Relaxed structures from a DFT study of interstitial Na in ZrSiO4 (I41/amd)

They can include metastable forms and reference structures, such as a clean host or a free molecule. Learned potentials proposed many of the starting structures, and made any amorphous part.

A periodic cell (NaO64Si16Zr16, charge +1), relaxed in r2SCAN:
97
Lattice="6.6226 -6.6226 5.988 6.6226 6.6226 5.988 -6.6226 -6.6226 5.988" pbc="T T T"
Na 1.656 0.189 1.496
O 1.222 -1.607 2.648
O -1.225 -1.711 2.667
Si 0.004 -1.647 3.734
Zr 3.351 1.684 3.746
O 3.316 -0.433 4.131
O 3.321 -2.863 4.167
O 0.043 -2.861 4.806
O -0.028 -0.415 4.793
Zr 0.032 -4.952 5.218
Si 3.31 -1.631 5.237
O 4.505 -4.92 5.632
O -2.041 -4.85 5.593
O 2.09 1.651 5.625
O 2.093 -4.968 5.664
O 4.529 1.67 5.664
O -4.502 -5.024 5.791
O 2.089 -1.629 6.303
O 4.533 -1.627 6.302
Si 3.31 -4.952 6.738
Si -3.16 -4.888 6.731
Zr 0 -1.641 6.735
Zr 6.624 -1.632 6.733
Si 3.295 1.663 6.723
Zr 6.512 4.883 6.71
O 6.566 -3.708 7.145
O 6.631 2.865 7.149
O -0.016 -6.173 7.159
O 6.31 -6.137 7.174
O 0.008 -3.731 7.162
O 6.624 0.44 7.151
O 3.328 -6.173 7.808
O -2.997 -6.138 7.793
O -3.254 -3.709 7.825
O 3.304 -3.732 7.807
O 3.297 0.449 7.804
O 3.281 2.883 7.797
Zr 3.301 -8.266 8.245
Si 0.002 -4.952 8.229
Si 6.472 -4.888 8.237
Zr 3.31 -1.644 8.232
Si 6.626 1.648 8.228
Zr -3.199 -8.364 8.255
O -1.181 -8.308 8.666
O 1.236 -8.248 8.654
O 5.398 -1.654 8.662
O -1.221 -1.628 8.666
O 1.223 -1.629 8.665
O 7.839 -1.636 8.653
O 7.814 -5.023 9.179
O 1.22 -4.968 9.303
O -1.194 -4.92 9.334
O 5.401 1.663 9.277
O 7.848 1.659 9.296
O 5.354 -4.851 9.375
Si 0.038 -8.273 9.738
Si 0.002 -1.631 9.732
Si 6.622 -1.647 9.729
Zr 3.318 1.666 9.713
Zr 9.933 1.651 9.734
Zr 3.281 -4.952 9.751
O 3.275 -9.495 10.159
O 3.326 -7.048 10.156
O 3.268 -2.86 10.161
O 9.898 -2.868 10.152
O 3.34 -0.414 10.175
O 9.932 -0.427 10.161
O 0.035 -9.491 10.802
O 0.002 -7.048 10.795
O -0.009 -2.864 10.801
O 6.66 -2.872 10.797
O -0.004 -0.433 10.837
O 6.609 -0.427 10.801
Zr -0.037 -11.561 11.222
Si 3.312 -8.269 11.227
Zr 0.002 -4.971 11.217
Zr 6.611 -4.959 11.247
Si 9.897 -1.651 11.219
Si 3.307 -1.646 11.234
O 2.086 -4.964 11.662
O 4.532 -4.958 11.679
O 2.095 -8.26 12.302
O 4.537 -8.279 12.293
O 4.537 -1.71 12.299
O 11.115 -1.687 12.291
O 2.089 -1.606 12.32
O 8.698 -1.626 12.302
Si 3.309 -4.975 12.73
Zr 6.632 -1.644 12.714
O 6.637 -6.174 13.152
O 6.653 -3.738 13.159
O 3.309 -6.184 13.805
O 3.303 -3.757 13.807
Zr 3.312 -8.252 14.218
Si 6.639 -4.959 14.231
O 5.406 -4.953 15.293
O 7.843 -4.971 15.33

A periodic cell (NaO64Si16Zr16, charge -1), relaxed in r2SCAN:
97
Lattice="6.6226 -6.6226 5.988 6.6226 6.6226 5.988 -6.6226 -6.6226 5.988" pbc="T T T"
O -1.224 -1.696 2.689
O 1.226 -1.613 2.655
Si 0.014 -1.645 3.736
Zr 3.343 1.675 3.742
O 3.312 -2.875 4.178
O 3.321 -0.436 4.154
O 0.051 -2.863 4.806
O -0.014 -0.419 4.801
Zr 0.033 -4.952 5.218
Si 3.308 -1.643 5.238
O 4.5 -4.91 5.626
O -2.041 -4.838 5.587
O 2.092 1.657 5.638
O 2.089 -4.967 5.678
O 4.529 1.672 5.663
O -4.495 -5.011 5.792
O 2.09 -1.64 6.309
O 4.53 -1.635 6.304
Si -3.155 -4.874 6.73
Si 3.316 -4.947 6.737
Zr 0 -1.643 6.737
Zr 6.625 -1.635 6.729
Si 3.303 1.665 6.725
Zr 6.517 4.891 6.719
O -0.026 -6.163 7.151
O 6.297 -6.119 7.169
O -0.006 -3.729 7.172
O 6.556 -3.697 7.158
O 6.619 0.43 7.154
O 6.616 2.845 7.155
Na -4.966 -6.452 7.462
O 3.334 -6.163 7.808
O -2.991 -6.112 7.786
O -3.24 -3.691 7.819
O 3.314 -3.729 7.807
O 3.302 0.449 7.798
O 3.296 2.878 7.802
Zr 3.312 -8.264 8.232
Si -0.008 -4.955 8.232
Si 6.465 -4.889 8.236
Zr 3.313 -1.643 8.232
Si 6.617 1.636 8.229
Zr -3.209 -8.345 8.253
O 7.836 -1.628 8.65
O -1.156 -8.283 8.67
O 1.255 -8.238 8.658
O -1.214 -1.617 8.671
O 1.225 -1.625 8.659
O 5.397 -1.648 8.673
O 7.807 -5.032 9.17
O 1.219 -4.976 9.291
O -1.194 -4.93 9.343
O 5.398 1.646 9.284
O 7.838 1.643 9.294
O 5.352 -4.858 9.38
Si 0.054 -8.263 9.737
Si 0.01 -1.629 9.734
Si 6.626 -1.643 9.73
Zr 3.312 1.666 9.715
Zr 9.931 1.658 9.728
Zr 3.279 -4.954 9.75
O 9.875 -2.867 10.148
O 3.272 -9.493 10.158
O 3.321 -7.047 10.164
O 3.261 -2.862 10.153
O 3.329 -0.42 10.177
O 9.916 -0.43 10.162
O 0.048 -9.485 10.795
O 0.022 -7.048 10.805
O -0.002 -2.872 10.782
O 6.664 -2.874 10.789
O 0.014 -0.431 10.83
O 6.616 -0.427 10.802
Zr -0.038 -11.562 11.222
Si 3.31 -8.271 11.227
Zr 0.001 -4.959 11.226
Zr 6.615 -4.957 11.244
Si 3.299 -1.654 11.233
Si 9.878 -1.654 11.219
O 2.094 -4.96 11.664
O 4.534 -4.959 11.673
O 2.098 -8.269 12.305
O 4.54 -8.277 12.283
O 4.539 -1.704 12.278
O 11.089 -1.681 12.285
O 2.087 -1.638 12.314
O 8.678 -1.633 12.3
Si 3.316 -4.972 12.73
Zr 6.62 -1.645 12.727
O 6.634 -6.174 13.148
O 6.64 -3.743 13.162
O 3.309 -6.189 13.793
O 3.324 -3.771 13.814
Zr 3.314 -8.248 14.225
Si 6.632 -4.965 14.23
O 5.407 -4.971 15.293
O 7.843 -4.973 15.314

A periodic cell (NaO64Si16Zr16, charge -1, atomic moments summing to 1.5 μB), relaxed in r2SCAN:
97
Lattice="6.6226 -6.6226 5.988 6.6226 6.6226 5.988 -6.6226 -6.6226 5.988" pbc="T T T"
Na 1.618 0.05 2.176
O 1.188 -1.898 2.686
O -1.246 -1.701 2.683
Si -0.023 -1.739 3.745
Zr 3.371 1.701 3.757
O 3.213 -0.447 4.116
O 3.364 -2.895 4.198
O 0.034 -0.449 4.741
O -0.049 -2.899 4.864
Zr 0.014 -4.979 5.235
Si 3.29 -1.636 5.221
O 4.521 -4.968 5.648
O -2.065 -4.907 5.606
O 2.091 -4.964 5.673
O 4.536 1.633 5.677
O 2.093 1.661 5.652
O -4.52 -5.01 5.752
O 2.079 -1.669 6.304
O 4.516 -1.584 6.289
Si 3.315 -4.958 6.736
Si -3.216 -4.939 6.731
Zr -0.005 -1.66 6.74
Zr 6.613 -1.625 6.711
Si 3.304 1.653 6.732
Zr 6.569 4.901 6.718
O 6.515 -3.675 7.121
O 6.587 2.827 7.126
O -0.007 -6.179 7.157
O 6.456 -6.107 7.207
O 0.005 -3.743 7.177
O 6.636 0.421 7.17
O -3.036 -6.151 7.787
O 3.319 -6.17 7.813
O -3.265 -3.72 7.796
O 3.317 -3.73 7.798
O 3.289 0.438 7.809
O 3.305 2.873 7.802
Zr -3.188 -8.402 8.232
Zr 3.319 -8.269 8.225
Si 0.005 -4.967 8.236
Si 6.469 -4.826 8.232
Zr 3.3 -1.647 8.231
Si 6.621 1.645 8.229
O 7.823 -1.663 8.649
O -1.13 -8.296 8.658
O 1.272 -8.27 8.658
O 5.384 -1.663 8.669
O -1.221 -1.649 8.663
O 1.216 -1.633 8.654
O 7.76 -4.842 9.245
O 1.232 -4.984 9.291
O -1.176 -4.931 9.341
O 5.326 -4.86 9.349
O 5.397 1.645 9.286
O 7.834 1.658 9.306
Si 0.066 -8.287 9.733
Si 6.613 -1.66 9.729
Si 0.001 -1.649 9.731
Zr 3.315 1.659 9.725
Zr 9.938 1.652 9.724
Zr 3.276 -4.958 9.755
O 3.291 -9.504 10.163
O 3.312 -7.061 10.155
O 3.235 -2.859 10.174
O 9.908 -2.835 10.156
O 3.324 -0.424 10.162
O 9.906 -0.414 10.157
O 0.048 -9.507 10.792
O 0.036 -7.065 10.796
O 0.022 -2.88 10.786
O 6.63 -2.87 10.811
O -0.006 -0.439 10.813
O 6.62 -0.437 10.793
Zr -0.008 -11.591 11.23
Si 3.309 -8.278 11.227
Zr 0.002 -4.968 11.224
Zr 6.621 -4.964 11.224
Si 3.29 -1.636 11.245
Si 9.898 -1.628 11.226
O 2.097 -5 11.659
O 4.539 -5.014 11.663
O 2.092 -8.283 12.3
O 4.536 -8.265 12.289
O 4.552 -1.713 12.265
O 2.098 -1.556 12.348
O 8.688 -1.632 12.298
O 11.107 -1.642 12.294
Si 3.32 -5.032 12.722
Zr 6.623 -1.662 12.727
O 6.635 -6.192 13.139
O 6.64 -3.758 13.152
O 3.303 -6.24 13.794
O 3.329 -3.836 13.798
Zr 3.301 -8.284 14.23
Si 6.633 -4.978 14.221
O 5.413 -4.986 15.291
O 7.846 -4.98 15.304

A periodic cell (NaO64Si16Zr16, atomic moments summing to 0.8 μB), relaxed in r2SCAN:
97
Lattice="6.6226 -6.6226 5.988 6.6226 6.6226 5.988 -6.6226 -6.6226 5.988" pbc="T T T"
O -1.239 -1.704 2.69
O 1.215 -1.628 2.66
Si 0.002 -1.652 3.736
Zr 3.353 1.679 3.74
O 3.32 -2.872 4.186
O 3.311 -0.418 4.153
O 0.038 -2.865 4.815
O -0.022 -0.418 4.799
Zr 0.03 -4.955 5.219
Si 3.309 -1.631 5.236
O 4.502 -4.915 5.626
O -2.044 -4.845 5.591
O 2.087 1.658 5.631
O 2.086 -4.966 5.67
O 4.523 1.665 5.662
O -4.506 -5.017 5.791
O 2.089 -1.631 6.308
O 4.531 -1.625 6.305
Si 3.312 -4.95 6.734
Si -3.164 -4.877 6.73
Zr 0 -1.641 6.734
Zr 6.627 -1.629 6.729
Si 3.295 1.663 6.724
Zr 6.527 4.892 6.722
O 6.621 2.83 7.144
O -0.015 -6.163 7.157
O 6.301 -6.103 7.169
O 0.001 -3.729 7.168
O 6.566 -3.692 7.151
O 6.625 0.424 7.158
Na -4.968 -6.462 7.481
O 3.327 -6.164 7.81
O -2.992 -6.104 7.798
O -3.253 -3.692 7.818
O 3.311 -3.73 7.802
O 3.294 0.447 7.802
O 3.284 2.877 7.802
Zr -3.215 -8.354 8.244
Zr 3.315 -8.265 8.229
Si 0 -4.95 8.234
Si 6.475 -4.878 8.238
Zr 3.311 -1.645 8.233
Si 6.623 1.636 8.229
O -1.148 -8.291 8.663
O 1.261 -8.248 8.662
O 5.395 -1.652 8.667
O -1.219 -1.623 8.664
O 1.222 -1.63 8.66
O 7.836 -1.639 8.655
O 7.818 -5.019 9.178
O 1.226 -4.967 9.297
O -1.192 -4.917 9.341
O 5.398 1.649 9.282
O 7.841 1.646 9.303
O 5.356 -4.846 9.378
Si 0.053 -8.268 9.736
Si 0.003 -1.63 9.733
Si 6.62 -1.647 9.732
Zr 3.319 1.666 9.717
Zr 9.931 1.666 9.723
Zr 3.283 -4.954 9.75
O 3.277 -9.498 10.161
O 3.326 -7.047 10.157
O 3.274 -2.863 10.151
O 9.888 -2.866 10.152
O 3.335 -0.417 10.17
O 9.916 -0.424 10.157
O 0.044 -9.49 10.802
O 0.018 -7.046 10.8
O -0.009 -2.873 10.78
O 6.659 -2.876 10.794
O 0.004 -0.417 10.816
O 6.609 -0.425 10.8
Zr -0.041 -11.566 11.227
Si 3.315 -8.269 11.224
Zr 0.004 -4.956 11.23
Zr 6.611 -4.959 11.242
Si 3.31 -1.653 11.232
Si 9.881 -1.647 11.22
O 2.093 -4.975 11.655
O 4.535 -4.971 11.674
O 2.099 -8.264 12.3
O 4.54 -8.277 12.289
O 4.552 -1.704 12.277
O 11.082 -1.672 12.293
O 2.098 -1.631 12.309
O 8.673 -1.627 12.295
Si 3.312 -4.986 12.728
Zr 6.619 -1.642 12.729
O 6.641 -6.175 13.154
O 6.651 -3.744 13.155
O 3.308 -6.2 13.797
O 3.314 -3.792 13.813
Zr 3.31 -8.25 14.223
Si 6.638 -4.959 14.231
O 5.411 -4.96 15.295
O 7.847 -4.965 15.324

A periodic cell (NaO64Si16Zr16, charge -1, atomic moments summing to 1.5 μB), relaxed in r2SCAN:
97
Lattice="6.6226 -6.6226 5.988 6.6226 6.6226 5.988 -6.6226 -6.6226 5.988" pbc="T T T"
O 1.196 -1.658 2.702
O -1.238 -1.633 2.696
Zr 3.295 1.584 3.747
Si -0.025 -1.629 3.764
O 3.333 -2.873 4.157
O 3.28 -0.465 4.212
O -0.051 -2.831 4.836
O -0.004 -0.428 4.846
Zr -0.108 -4.898 5.249
Si 3.294 -1.693 5.269
O -4.587 -5 5.695
O -2.172 -4.997 5.682
O 4.554 -4.938 5.691
O 2.132 -4.663 5.71
O 2.079 1.638 5.69
O 4.52 1.628 5.7
O 2.077 -1.709 6.343
O 4.517 -1.692 6.335
Si -3.37 -4.995 6.76
Si 3.358 -4.851 6.769
Zr -0.022 -1.689 6.763
Zr 6.601 -1.691 6.767
Si 3.295 1.624 6.764
Zr 6.62 4.932 6.779
O 0.022 -6.214 7.171
O 6.601 -6.212 7.179
O -0.084 -3.76 7.216
O 6.597 -3.773 7.204
O 6.606 0.401 7.186
O 6.63 2.836 7.199
O 3.219 -6.193 7.698
O -3.355 -6.213 7.829
O -3.356 -3.773 7.815
O 3.282 0.397 7.822
O 3.395 -3.736 7.914
O 3.324 2.812 7.87
Zr -3.333 -8.31 8.262
Zr 3.296 -8.342 8.264
Si -0.02 -5.008 8.254
Si 6.6 -5.004 8.262
Zr 3.29 -1.659 8.281
Si 6.613 1.612 8.268
O -1.245 -8.311 8.703
O 1.196 -8.311 8.678
O -1.246 -1.657 8.693
O 1.197 -1.696 8.692
O 5.38 -1.661 8.68
O 7.82 -1.697 8.705
O -1.234 -5.054 9.328
O 1.206 -4.979 9.321
O 5.377 -5.039 9.328
O 7.818 -5 9.33
O 5.37 1.63 9.31
O 7.816 1.594 9.354
Si -0.011 -8.31 9.758
Zr 3.29 -4.994 9.773
Si -0.024 -1.69 9.759
Si 6.584 -1.69 9.763
Zr 3.288 1.622 9.762
Zr 9.929 1.664 9.754
O 10.018 -2.972 10.114
O 3.286 -9.527 10.189
O 3.279 -7.089 10.163
O 3.275 -2.913 10.209
O 3.273 -0.476 10.19
O 9.875 -0.523 10.304
O -0.007 -9.529 10.83
O -0.011 -7.092 10.83
O -0.03 -2.921 10.817
O 6.549 -2.933 10.806
O -0.018 -0.481 10.841
O 6.583 -0.486 10.846
Zr -0.012 -11.625 11.242
Si 3.285 -8.3 11.249
Zr -0.02 -5.003 11.249
Zr 6.604 -4.998 11.265
Si 10.001 -1.854 11.254
Si 3.265 -1.691 11.263
O 2.067 -5.014 11.687
O 4.503 -5.019 11.686
Na 8.411 -0.035 11.905
O 2.066 -8.298 12.323
O 4.503 -8.287 12.323
O 8.762 -2 12.313
O 11.186 -1.771 12.338
O 2.046 -1.688 12.326
O 4.463 -1.696 12.344
Si 3.287 -5.008 12.761
Zr 6.525 -1.78 12.773
O 6.621 -6.26 13.179
O 6.584 -3.848 13.182
O 3.284 -6.218 13.845
O 3.281 -3.78 13.819
Zr 3.291 -8.311 14.243
Si 6.607 -5.052 14.254
O 5.397 -5.045 15.324
O 7.826 -5.024 15.317

A periodic cell (NaO64Si16Zr16, charge -1), relaxed in r2SCAN:
97
Lattice="6.6226 -6.6226 5.988 6.6226 6.6226 5.988 -6.6226 -6.6226 5.988" pbc="T T T"
O 1.193 -1.667 2.704
O -1.244 -1.636 2.694
Si -0.029 -1.633 3.762
Zr 3.293 1.585 3.752
O 3.332 -2.88 4.157
O 3.28 -0.469 4.211
O -0.053 -2.843 4.829
O -0.011 -0.434 4.843
Zr -0.114 -4.89 5.248
Si 3.296 -1.695 5.269
O -4.572 -5.002 5.688
O -2.157 -4.992 5.685
O 4.546 -4.932 5.688
O 2.127 -4.674 5.703
O 2.08 1.643 5.688
O 4.517 1.632 5.702
O 2.08 -1.713 6.34
O 4.517 -1.697 6.335
Si -3.365 -4.995 6.76
Si 3.355 -4.847 6.769
Zr -0.02 -1.686 6.763
Zr 6.602 -1.693 6.766
Si 3.292 1.627 6.764
Zr 6.622 4.931 6.773
O 0.018 -6.223 7.17
O 6.609 -6.214 7.181
O -0.074 -3.775 7.209
O 6.6 -3.776 7.205
O 6.612 0.399 7.192
O 6.633 2.835 7.203
O 3.214 -6.191 7.697
O -3.354 -6.215 7.827
O -3.354 -3.777 7.817
O 3.277 0.401 7.824
O 3.387 -3.734 7.914
O 3.317 2.815 7.873
Zr -3.343 -8.307 8.262
Zr 3.299 -8.344 8.263
Si -0.02 -5.015 8.255
Si 6.601 -5.005 8.262
Zr 3.291 -1.657 8.277
Si 6.615 1.613 8.268
O -1.252 -8.309 8.701
O 1.189 -8.317 8.672
O -1.249 -1.655 8.692
O 1.197 -1.696 8.693
O 7.826 -1.698 8.708
O 5.381 -1.648 8.685
O -1.238 -5.056 9.324
O 1.206 -4.986 9.32
O 5.373 -5.039 9.323
O 7.819 -4.997 9.332
O 5.372 1.629 9.315
O 7.817 1.603 9.36
Si -0.017 -8.308 9.757
Zr 3.293 -4.994 9.778
Si -0.024 -1.688 9.758
Si 6.589 -1.678 9.763
Zr 3.282 1.62 9.757
Zr 9.932 1.662 9.752
O 10.02 -2.963 10.106
O 3.288 -9.529 10.184
O 3.28 -7.093 10.158
O 3.281 -2.911 10.205
O 3.286 -0.474 10.194
O 9.866 -0.509 10.311
O -0.009 -9.53 10.822
O -0.014 -7.091 10.83
O -0.028 -2.917 10.816
O 6.549 -2.916 10.811
O -0.022 -0.478 10.838
O 6.597 -0.466 10.844
Si 3.286 -8.303 11.246
Zr -0.009 -11.625 11.25
Zr -0.021 -5 11.255
Zr 6.602 -5.001 11.261
Si 9.998 -1.85 11.251
Si 3.273 -1.693 11.263
O 2.07 -5.016 11.685
O 4.502 -5.013 11.692
Na 8.415 -0.037 11.943
O 2.07 -8.298 12.321
O 4.502 -8.297 12.32
O 8.759 -2.003 12.31
O 11.18 -1.768 12.337
O 2.058 -1.685 12.327
O 4.475 -1.702 12.345
Si 3.284 -5.009 12.762
Zr 6.524 -1.792 12.777
O 6.622 -6.255 13.178
O 6.583 -3.842 13.19
O 3.277 -6.219 13.849
O 3.277 -3.784 13.826
Zr 3.291 -8.314 14.233
Si 6.604 -5.053 14.256
O 5.385 -5.047 15.32
O 7.821 -5.024 15.321

A periodic cell (NaO168Si42Zr42, charge +1), relaxed in r2SCAN:
253
Lattice="-13.2452 0 5.988 -6.6226 -13.2452 0 3.3113 3.3113 14.9701" pbc="T T T"
O -4.53 -8.269 0.33
Si -3.311 -4.955 0.746
O -6.933 -12.76 1.183
O -6.688 -10.33 1.153
O -9.934 -12.804 1.816
O -3.306 -6.172 1.821
O -3.318 -3.737 1.821
Si -6.773 -11.512 2.246
Si -6.624 -4.953 2.25
Zr -3.343 -1.651 2.252
O -7.844 -8.271 2.675
O -5.403 -8.27 2.666
O -1.229 -1.708 2.661
O -5.414 -1.646 2.675
O -12.036 -11.591 3.312
O -7.843 -4.957 3.322
O -5.403 -4.962 3.321
O -7.894 -11.488 3.384
Si -6.619 -8.274 3.743
Zr -9.933 -4.968 3.742
Zr -3.313 -4.958 3.746
Si -6.633 -1.656 3.746
Zr -9.965 -11.579 3.756
O -9.952 -9.495 4.168
O -9.939 -7.056 4.169
O -3.312 -7.05 4.169
O -9.957 -2.875 4.177
O -3.317 -2.87 4.166
O -3.303 -0.432 4.164
O -13.228 -9.502 4.811
O -6.594 -9.502 4.808
O -13.246 -7.067 4.811
O -6.623 -7.059 4.819
O -6.615 -2.875 4.818
O -6.63 -0.436 4.82
O -0.021 -0.427 4.788
Zr -13.215 -11.588 5.225
Zr -6.631 -11.588 5.247
Si -9.937 -8.277 5.241
Zr -13.247 -5 5.225
Zr -6.619 -4.969 5.243
Si -3.3 -1.652 5.238
Si -9.934 -1.661 5.253
O -15.285 -11.489 5.599
O -11.145 -11.595 5.67
O -8.709 -11.596 5.685
O -11.159 -4.975 5.671
O -8.714 -4.975 5.665
O -4.529 -4.967 5.666
O -2.09 -4.961 5.664
O -17.75 -11.646 5.797
O -15.335 -8.275 6.307
O -11.153 -8.279 6.317
O -8.712 -8.289 6.307
O -4.532 -8.266 6.318
O -8.704 -1.71 6.322
O -2.078 -1.659 6.306
O -11.154 -1.629 6.336
O -4.518 -1.65 6.309
Si -9.927 -11.597 6.749
Si -16.407 -11.513 6.737
Zr -13.244 -8.29 6.74
Zr -6.622 -8.276 6.738
Si -9.932 -4.996 6.732
Si -3.309 -4.967 6.739
Zr -13.367 -1.757 6.71
Zr -6.59 -1.659 6.731
O -13.237 -10.377 7.163
O -6.613 -10.374 7.156
O -13.247 -6.202 7.158
O -6.624 -6.187 7.163
O -13.251 -3.776 7.156
O -6.614 -3.749 7.162
O -6.624 0.433 7.168
O 0.013 0.437 7.153
Na -11.59 0.169 7.485
O -9.935 -10.376 7.815
O -16.491 -10.331 7.83
O -9.93 -6.204 7.812
O -3.31 -6.186 7.813
O -9.927 -3.776 7.814
O -3.308 -3.747 7.81
O -3.306 0.427 7.815
O -9.624 0.485 7.799
Si -13.227 -11.592 8.241
Zr -9.933 -8.293 8.234
Zr -3.313 -8.274 8.239
Zr -16.554 -8.244 8.24
Si -13.246 -4.995 8.239
Si -6.619 -4.969 8.236
Zr -3.289 -1.66 8.237
Si 0.005 1.654 8.232
Zr -9.812 -1.758 8.26
O -12.024 -1.629 8.634
O -14.463 -8.275 8.663
O -12.024 -8.284 8.661
O -7.842 -8.283 8.656
O -5.401 -8.278 8.662
O -7.793 -1.688 8.668
O -5.373 -1.654 8.658
O -1.204 -1.655 8.653
O -18.675 -11.646 9.174
O -14.427 -11.552 9.342
O -12.006 -11.597 9.307
O -14.465 -4.972 9.307
O -12.02 -4.974 9.3
O -7.842 -4.963 9.306
O -5.401 -4.971 9.309
O -1.215 1.653 9.302
O 1.222 1.657 9.307
Zr -16.505 -11.561 9.738
Si -13.243 -8.277 9.734
Si -6.623 -8.279 9.73
Zr -9.93 -5 9.743
Zr -3.309 -4.966 9.733
Si -13.244 -1.66 9.718
Si -6.572 -1.658 9.745
Si 0.013 -1.655 9.727
Zr -3.304 1.649 9.736
O -9.926 -0.444 10.116
O -16.566 -9.489 10.163
O -9.936 -9.505 10.158
O -9.936 -7.069 10.157
O -3.298 -7.058 10.169
O -9.907 -2.881 10.153
O -3.303 -2.876 10.157
O -3.297 -0.439 10.159
O -13.238 -9.491 10.813
O -6.623 -9.497 10.804
O -13.244 -7.054 10.804
O -6.626 -7.059 10.803
O -13.222 -2.874 10.794
O -6.594 -2.876 10.812
O -6.605 -0.432 10.802
O 0.012 -0.435 10.799
Zr -13.23 -11.581 11.238
Si -16.56 -8.266 11.234
Si -9.942 -8.288 11.23
Si -3.301 -8.279 11.239
Zr -13.245 -4.969 11.229
Zr -6.619 -4.967 11.23
Si -3.304 -1.657 11.23
Si -9.925 -1.645 11.219
Zr -0.003 1.657 11.224
O -17.774 -11.594 11.613
O -15.342 -11.587 11.649
O -11.15 -4.967 11.646
O -8.714 -4.971 11.649
O -2.09 -4.955 11.65
O -4.53 -4.964 11.654
O -4.527 1.655 11.653
O -2.09 1.659 11.654
O 2.088 1.669 11.661
O -15.339 -8.272 12.303
O -11.16 -8.278 12.302
O -8.723 -8.279 12.3
O -4.529 -8.279 12.306
O -4.525 -1.651 12.303
O -2.086 -1.657 12.303
O -11.15 -1.644 12.28
O -8.707 -1.64 12.29
Si -16.57 -11.586 12.717
Zr -13.249 -8.274 12.728
Zr -6.641 -8.27 12.718
Si -9.933 -4.964 12.724
Si -3.308 -4.955 12.721
Zr -13.236 -1.657 12.718
Zr -6.615 -1.652 12.729
Zr -0.001 -1.658 12.72
Si -3.311 1.659 12.726
O -13.245 -6.182 13.148
O -6.631 -6.177 13.143
O -13.239 -3.745 13.145
O -6.627 -3.741 13.149
O -0.025 0.436 13.141
O -13.252 -10.367 13.154
O -6.637 -10.365 13.151
O -6.628 0.44 13.152
O -16.574 -10.367 13.789
O -9.944 -10.366 13.796
O -9.937 -6.181 13.796
O -3.302 -6.178 13.792
O -9.933 -3.739 13.789
O -3.31 -3.738 13.798
O -9.947 0.44 13.789
O -3.315 0.441 13.798
Zr -9.945 -8.274 14.219
Zr -3.365 -8.25 14.215
Si -13.244 -4.963 14.221
Si -6.626 -4.96 14.22
Zr -9.928 -1.65 14.216
Zr -3.309 -1.644 14.222
Si -6.634 1.659 14.226
Si -0.048 1.654 14.208
O -14.47 -8.28 14.649
O -7.863 -8.279 14.645
O -5.443 -8.237 14.612
O -12.015 -1.654 14.638
O -1.219 -1.651 14.646
O -7.841 -1.648 14.646
O -5.402 -1.648 14.649
O -12.032 -8.277 14.652
O -14.463 -4.964 15.293
O -12.025 -4.965 15.294
O -7.844 -4.961 15.293
O -5.405 -4.956 15.292
O 1.172 1.626 15.285
O -7.853 1.658 15.299
O -5.417 1.66 15.302
O -1.248 1.663 15.295
Si -13.253 -8.279 15.721
Si -6.643 -8.271 15.713
Zr -9.935 -4.962 15.715
Zr -3.314 -4.931 15.714
Si -6.622 -1.649 15.72
Zr -9.938 1.66 15.72
Zr -3.332 1.662 15.718
O -9.939 -9.498 16.138
O -9.934 -7.053 16.138
O -9.932 -2.87 16.138
O -3.313 -2.859 16.146
O -9.932 -0.429 16.145
O -3.313 -0.424 16.147
O -16.546 -9.498 16.153
O -13.259 -9.496 16.801
O -13.256 -7.062 16.798
O -6.632 -7.055 16.789
O -13.238 -2.874 16.788
O -6.622 -2.869 16.793
O -6.627 -0.431 16.796
Si -9.942 -8.276 17.202
Zr -13.247 -4.964 17.213
Zr -6.625 -4.962 17.213
Si -9.933 -1.653 17.212
Zr -6.63 1.656 17.224
O -11.157 -4.976 17.642
O -8.716 -4.962 17.633
O -4.543 1.654 17.649
O -8.716 1.666 17.659
O -15.342 -8.286 18.329
O -11.159 -8.283 18.268
O -11.152 -1.661 18.286
O -8.716 -1.655 18.291
Zr -13.239 -8.276 18.706
Si -9.932 -4.974 18.707
Si -9.94 1.666 18.721
O -13.274 -6.191 19.145
O -13.243 -3.747 19.134
O -6.601 2.884 19.166
O -9.959 0.43 19.787
O -9.94 2.867 19.824
Si -13.249 -4.963 20.21
O -12.023 -1.647 20.633
